Relaxed structures: Cs2IrOCl5

In Cs2IrOCl5, one O atom in 4 was replaced by N, F or Se. All runs used one cell of 36 atoms, in which the atoms and the lattice relaxed.

Cs2IrOCl5 (Cmcm), spin-polarized, relaxed in r2SCAN:
{"group": "Cmcm", "cell": {"a": 7.16, "b": 16.685, "c": 8.68}, "sites": [["Cl", "4c", 0, 0.2433, 0.75], ["Cl", "16h", 0.2334, 0.3824, 0.5586], ["Cs", "4c", 0, 0.0317, 0.75], ["Cs", "4c", 0, 0.2737, 0.25], ["Ir", "4c", 0, 0.3879, 0.75], ["O", "4c", 0, 0.4944, 0.75]]}

Cs2IrOCl5 (Cmcm), spin-polarized, relaxed in HISS:
{"group": "Cmcm", "cell": {"a": 7.155, "b": 16.903, "c": 8.696}, "sites": [["Cl", "4c", 0, 0.2449, 0.25], ["Cl", "16h", 0.232, 0.3815, 0.0609], ["Cs", "4c", 0, 0.0313, 0.25], ["Cs", "4c", 0, 0.2713, 0.75], ["Ir", "4c", 0, 0.3866, 0.25], ["O", "4c", 0, 0.49, 0.25]]}

N substituting for O in Cs2IrOCl5 (Cmcm), 1 in 4, spin-polarized, relaxed in r2SCAN:
36
Lattice="3.5851 -8.3341 0 7.1682 -0.0008 8.6754 -7.1682 0.0008 8.6754" pbc="T T T"
Cl 0.001 -4.064 2.131
Cs 0 -0.532 2.169
Cl 1.67 -6.372 3.811
Cl 5.498 -6.401 3.847
Cl -1.91 -1.98 4.843
Cl 1.904 -1.923 4.852
Cs 3.515 -7.776 6.507
Cs 0.031 -4.556 6.507
Cs 7.139 -4.567 6.507
Cl 3.58 -4.294 6.507
Ir -3.579 -1.889 6.507
Ir 3.582 -1.757 6.507
O -3.58 -0.111 6.507
N 3.584 -0.037 6.507
Cl -5.249 -1.981 8.17
Cl -1.91 -1.98 8.17
Cl 1.904 -1.923 8.162
Cl 5.261 -1.927 8.161
Cl -1.669 -6.367 9.2
Cl 1.67 -6.372 9.202
Cl 5.498 -6.401 9.166
Cl 8.836 -6.401 9.163
O -0.002 -8.255 10.847
O 7.166 -8.255 10.842
Ir 7.168 -6.479 10.827
Cs 3.585 -3.781 10.816
Cs 0 -0.532 10.844
Ir -0.001 -6.478 10.862
Cl 0.001 -4.064 10.882
Cs -3.583 -3.78 10.873
Cl 1.668 -6.4 12.525
Cl 5.499 -6.368 12.489
Cl 1.919 -1.982 13.519
Cl -1.908 -1.926 13.528
Cs 3.655 -7.804 15.182
Cl 3.589 -4.298 15.182

N substituting for O in Cs2IrOCl5 (Cmcm), 1 in 4, spin-polarized, relaxed in PBEsol:
36
Lattice="3.5233 -8.1813 0 7.0439 -0.0012 8.6333 -7.0439 0.0012 8.6333" pbc="T T T"
Cl 0 -3.957 2.097
Cs 0 -0.487 2.157
Cl 5.385 -6.273 3.837
Cl 1.657 -6.225 3.778
Cl -1.856 -1.976 4.822
Cl 1.851 -1.899 4.834
N 7.046 -8.179 6.475
Cs 3.414 -7.658 6.475
Cs 0.029 -4.499 6.475
Cs 7.019 -4.517 6.475
Cl 3.515 -4.222 6.475
Ir -3.513 -1.88 6.475
Ir 3.519 -1.719 6.475
O -3.513 -0.092 6.475
Cl -5.171 -1.978 8.126
Cl -1.856 -1.976 8.128
Cl 1.851 -1.899 8.116
Cl 5.186 -1.906 8.115
Cl 5.385 -6.273 9.113
Cl 8.698 -6.275 9.11
Cl -1.658 -6.22 9.169
Cl 1.657 -6.225 9.172
O -0.004 -8.132 10.794
O 7.04 -8.133 10.789
Ir -0.002 -6.345 10.819
Ir 7.042 -6.347 10.764
Cs -3.521 -3.686 10.815
Cs 3.523 -3.687 10.768
Cs 0 -0.487 10.793
Cl 0 -3.957 10.853
Cl 5.386 -6.221 12.414
Cl 1.654 -6.274 12.473
Cl 1.873 -1.979 13.457
Cl -1.858 -1.904 13.468
Cs 3.632 -7.695 15.108
Cl 3.531 -4.263 15.108

N substituting for O in Cs2IrOCl5 (Cmcm), 1 in 4, spin-polarized, relaxed in HSE06:
36
Lattice="3.6123 -8.5291 0 7.2211 -0.0015 8.7968 -7.2211 0.0015 8.7968" pbc="T T T"
Cl 0.001 -4.196 2.171
Cs 0 -0.53 2.2
Cl 1.666 -6.504 3.839
Cl 5.554 -6.529 3.863
Cl -1.941 -2.039 4.943
Cl 1.937 -1.986 4.951
Cs 3.53 -7.953 6.598
Cs 0.032 -4.616 6.598
Cs 7.191 -4.646 6.598
Cl 3.607 -4.365 6.598
Ir -3.607 -1.96 6.598
Ir 3.612 -1.845 6.598
O -3.61 -0.197 6.598
N 3.617 -0.135 6.598
Cl 1.937 -1.986 8.244
Cl 5.287 -1.995 8.244
Cl -5.272 -2.046 8.252
Cl -1.941 -2.039 8.252
Cl 5.554 -6.529 9.332
Cl 8.885 -6.531 9.33
Cl -1.666 -6.5 9.354
Cl 1.666 -6.504 9.357
O -0.003 -8.361 10.994
O 7.218 -8.363 10.998
Ir -0.001 -6.599 11.007
Ir 7.22 -6.601 10.985
Cl 0.001 -4.196 11.025
Cs -3.61 -3.908 11.019
Cs 3.611 -3.909 10.973
Cs 0 -0.53 10.995
Cl 5.555 -6.501 12.638
Cl 1.664 -6.529 12.662
Cl -1.934 -1.994 13.749
Cl 1.949 -2.047 13.74
Cs 3.694 -7.995 15.394
Cl 3.618 -4.36 15.394

N substituting for O in Cs2IrOCl5 (Cmcm), 1 in 4, spin-polarized, relaxed in HISS:
36
Lattice="3.5848 -8.4281 0 7.1672 -0.001 8.7074 -7.1672 0.001 8.7074" pbc="T T T"
Cl 0 -4.131 2.151
Cs 0 -0.533 2.177
Cl 5.507 -6.451 3.833
Cl 1.659 -6.431 3.807
Cl -1.92 -2.013 4.884
Cl 1.914 -1.963 4.893
Cs 3.508 -7.858 6.531
Cs 0.033 -4.563 6.531
Cs 7.138 -4.587 6.531
Cl 3.577 -4.332 6.531
Ir -3.579 -1.928 6.531
Ir 3.583 -1.829 6.531
O -3.579 -0.179 6.531
N 3.585 -0.125 6.531
Cl -5.238 -2.014 8.176
Cl -1.92 -2.013 8.177
Cl 1.914 -1.963 8.168
Cl 5.251 -1.971 8.167
Cl 5.507 -6.451 9.228
Cl 8.825 -6.452 9.225
Cl -1.659 -6.428 9.251
Cl 1.659 -6.431 9.254
O -0.002 -8.275 10.887
O 7.165 -8.276 10.881
Ir -0.001 -6.527 10.897
Ir 7.166 -6.528 10.872
Cl 0 -4.131 10.91
Cs -3.583 -3.857 10.909
Cs 3.584 -3.858 10.859
Cs 0 -0.533 10.884
Cl 1.658 -6.451 12.543
Cl 5.508 -6.429 12.517
Cl -1.916 -1.97 13.601
Cl 1.929 -2.015 13.592
Cs 3.661 -7.89 15.238
Cl 3.589 -4.321 15.238

F substituting for O in Cs2IrOCl5 (Cmcm), 1 in 4, spin-polarized, relaxed in r2SCAN:
36
Lattice="3.5729 -8.3476 0 7.1438 -0.0008 8.6924 -7.1438 0.0008 8.6924" pbc="T T T"
Cl 0.001 -4.053 2.213
Cs 0 -0.527 2.174
Cl 5.473 -6.36 3.811
Cl 1.673 -6.385 3.858
Cl 1.92 -1.997 4.867
Cl -1.903 -1.938 4.862
Cs 3.683 -7.855 6.519
Cs -0.033 -4.582 6.519
Cs 7.177 -4.586 6.519
Cl 3.578 -4.323 6.519
Ir 3.578 -2.018 6.519
Ir -3.577 -1.843 6.519
O -3.577 -0.068 6.519
F 3.575 -0.081 6.519
Cl 1.92 -1.997 8.171
Cl 5.236 -1.994 8.171
Cl -5.251 -1.938 8.177
Cl -1.903 -1.938 8.177
Cl -1.675 -6.387 9.184
Cl 1.673 -6.385 9.18
Cl 5.473 -6.36 9.227
Cl 8.817 -6.364 9.231
Ir 0 -6.465 10.841
Cl 0.001 -4.053 10.826
Cs -3.571 -3.761 10.831
O 0 -8.242 10.856
O 7.144 -8.243 10.875
Ir 7.144 -6.466 10.89
Cs 3.573 -3.761 10.9
Cs 0 -0.527 10.865
Cl 1.673 -6.363 12.5
Cl 5.469 -6.388 12.547
Cl -1.908 -1.993 13.561
Cl 1.893 -1.938 13.554
Cs 3.469 -7.816 15.212
Cl 3.567 -4.263 15.212

F substituting for O in Cs2IrOCl5 (Cmcm), 1 in 4, spin-polarized, relaxed in PBEsol:
36
Lattice="3.515 -8.2219 0 7.0217 -0.0035 8.6385 -7.0217 0.0035 8.6385" pbc="T T T"
Cl 0.003 -3.959 2.193
Cs 0.002 -0.478 2.161
Cl 1.661 -6.262 3.825
Cl 5.36 -6.232 3.791
Cl 1.877 -2.005 4.836
Cl -1.845 -1.935 4.834
Cs 3.631 -7.781 6.479
Cs -0.026 -4.538 6.479
Cs 7.054 -4.514 6.479
Cl 3.519 -4.311 6.479
Ir 3.519 -2.023 6.479
Ir -3.509 -1.829 6.479
F 3.517 -0.083 6.479
O -3.5 -0.046 6.479
Cl 1.877 -2.005 8.122
Cl 5.161 -2 8.122
Cl -5.173 -1.92 8.123
Cl -1.845 -1.935 8.124
Cl -1.664 -6.258 9.134
Cl 1.661 -6.262 9.133
Cl 5.36 -6.232 9.166
Cl 8.682 -6.244 9.169
O -0.007 -8.129 10.796
O 7.014 -8.132 10.8
Ir -0.001 -6.344 10.781
Ir 7.02 -6.347 10.816
Cl 0.003 -3.959 10.764
Cs -3.51 -3.683 10.762
Cs 3.512 -3.687 10.834
Cs 0.002 -0.478 10.797
Cl 1.66 -6.241 12.427
Cl 5.358 -6.262 12.463
Cl -1.861 -1.996 13.474
Cl 1.849 -1.923 13.473
Cs 3.402 -7.736 15.117
Cl 3.506 -4.224 15.117

F substituting for O in Cs2IrOCl5 (Cmcm), 1 in 4, spin-polarized, relaxed in HSE06:
36
Lattice="3.5986 -8.6039 0 7.1875 -0.0041 8.7872 -7.1875 0.0041 8.7872" pbc="T T T"
Cl 0.002 -4.227 2.232
Cs -0.002 -0.516 2.197
Cl 5.519 -6.533 3.83
Cl 1.67 -6.56 3.866
Cl 1.949 -2.102 4.946
Cl -1.923 -2.006 4.942
Cs 3.792 -8.139 6.59
Cs -0.044 -4.694 6.59
Cs 7.237 -4.654 6.59
Cl 3.605 -4.412 6.59
Ir 3.602 -2.121 6.59
Ir -3.593 -1.916 6.59
O -3.589 -0.155 6.59
F 3.596 -0.197 6.59
Cl 1.949 -2.102 8.235
Cl 5.255 -2.091 8.235
Cl -5.264 -1.995 8.24
Cl -1.923 -2.006 8.239
Cl -1.666 -6.562 9.313
Cl 1.67 -6.56 9.315
Cl 8.854 -6.541 9.349
Cl 5.519 -6.533 9.351
Cl 0.002 -4.227 10.949
Cs -3.591 -3.927 10.928
O -0.001 -8.391 10.982
O 7.186 -8.395 10.986
Ir 0 -6.629 10.965
Ir 7.188 -6.633 11.003
Cs 3.596 -3.931 11.04
Cs -0.002 -0.516 10.983
Cl 1.667 -6.537 12.619
Cl 5.521 -6.566 12.655
Cl -1.932 -2.086 13.733
Cl 1.924 -1.999 13.728
Cs 3.417 -8.084 15.378
Cl 3.588 -4.328 15.378

F substituting for O in Cs2IrOCl5 (Cmcm), 1 in 4, spin-polarized, relaxed in HISS:
36
Lattice="3.5728 -8.4812 0 7.1336 -0.0051 8.7137 -7.1336 0.0051 8.7137" pbc="T T T"
Cl 0.003 -4.145 2.223
Cs -0.001 -0.521 2.179
Cl 1.662 -6.47 3.846
Cl 5.472 -6.44 3.797
Cl 1.933 -2.057 4.899
Cl -1.905 -1.978 4.894
Cs 3.737 -8.004 6.535
Cs -0.041 -4.625 6.535
Cs 7.181 -4.616 6.535
Cl 3.575 -4.365 6.535
Ir 3.582 -2.079 6.535
Ir -3.569 -1.888 6.535
F 3.586 -0.167 6.535
O -3.567 -0.142 6.535
Cl 1.933 -2.057 8.171
Cl 5.231 -2.063 8.171
Cl -5.232 -1.973 8.177
Cl -1.905 -1.978 8.176
Cl -1.662 -6.469 9.224
Cl 1.662 -6.47 9.224
Cl 8.794 -6.451 9.274
Cl 5.472 -6.44 9.273
Cl 0.003 -4.145 10.848
Cs -3.564 -3.862 10.841
O -0.004 -8.287 10.885
O 7.129 -8.292 10.9
Ir 0 -6.54 10.867
Ir 7.133 -6.545 10.917
Cs 3.569 -3.867 10.944
Cs -0.001 -0.521 10.892
Cl 1.66 -6.446 12.511
Cl 5.472 -6.474 12.56
Cl -1.903 -2.058 13.613
Cl 1.902 -1.978 13.608
Cs 3.411 -7.955 15.249
Cl 3.563 -4.294 15.249

Se substituting for O in Cs2IrOCl5 (Cmcm), 1 in 4, spin-polarized, relaxed in r2SCAN (doubtful):
36
Lattice="3.6046 -8.5322 0 7.1924 -0.0071 8.5768 -7.1924 0.0071 8.5768" pbc="T T T"
Cl 0.006 -4.197 2.124
Cs 0.003 -0.557 2.147
Cl 1.669 -6.544 3.771
Cl 5.516 -6.517 3.836
Cl -1.907 -2.084 4.765
Cl 1.897 -2.045 4.772
Se 7.183 -8.199 6.433
Cs 3.404 -8.032 6.433
Cs 0.04 -4.62 6.433
Cs 7.163 -4.469 6.433
Cl 3.602 -4.392 6.433
Ir -3.568 -1.971 6.433
Ir 3.584 -1.939 6.433
O -3.539 -0.193 6.433
Cl -1.907 -2.084 8.101
Cl -5.232 -2.023 8.105
Cl 1.897 -2.045 8.093
Cl 5.273 -2.014 8.1
Cl 5.516 -6.517 9.029
Cl 8.877 -6.519 9.037
Cl -1.674 -6.524 9.1
Cl 1.669 -6.544 9.094
O 7.186 -8.394 10.669
Ir 7.193 -6.617 10.685
Cl 0.006 -4.197 10.741
Cs 3.598 -3.918 10.651
Cs 0.003 -0.557 10.718
O -0.006 -8.387 10.773
Ir 0.001 -6.61 10.757
Cs -3.595 -3.91 10.791
Cl 5.519 -6.531 12.342
Cl 1.685 -6.512 12.405
Cl -1.92 -2.007 13.342
Cl 1.961 -2.03 13.337
Cs 3.792 -8.027 15.009
Cl 3.59 -4.385 15.009

Se substituting for O in Cs2IrOCl5 (Cmcm), 1 in 4, spin-polarized, relaxed in PBEsol (doubtful):
36
Lattice="3.5434 -8.4151 0 7.0616 -0.0107 8.505 -7.0616 0.0107 8.505" pbc="T T T"
Cs 0.013 -0.513 2.128
Cl 1.656 -6.425 3.742
Cl 5.399 -6.436 3.812
Cl -1.848 -2.093 4.72
Cl 1.847 -2.005 4.734
Cs 3.338 -7.965 6.379
Se 7.063 -8.033 6.379
Cs 0.054 -4.552 6.379
Cs 7.025 -4.416 6.379
Cl 3.539 -4.324 6.379
Ir -3.497 -1.977 6.379
Ir 3.524 -1.898 6.379
O -3.464 -0.191 6.379
Cl -1.848 -2.093 8.038
Cl -5.148 -2.03 8.04
Cl 1.847 -2.005 8.024
Cl 5.2 -1.978 8.031
Cl 5.399 -6.436 8.946
Cl 8.73 -6.453 8.959
Cl -1.669 -6.384 9.023
Cl 1.656 -6.425 9.015
Cs 3.536 -3.85 10.538
O -0.024 -8.294 10.646
O 7.038 -8.305 10.617
Ir 7.059 -6.52 10.598
Cl 7.075 -4.137 10.571
Cs 0.013 -0.513 10.629
Ir -0.003 -6.51 10.665
Cl 0.013 -4.126 10.691
Cs -3.526 -3.839 10.724
Cl 5.393 -6.395 12.239
Cl 1.669 -6.443 12.303
Cl -1.862 -1.968 13.232
Cl 1.914 -2.041 13.222
Cs 3.749 -7.961 14.884
Cl 3.526 -4.364 14.884
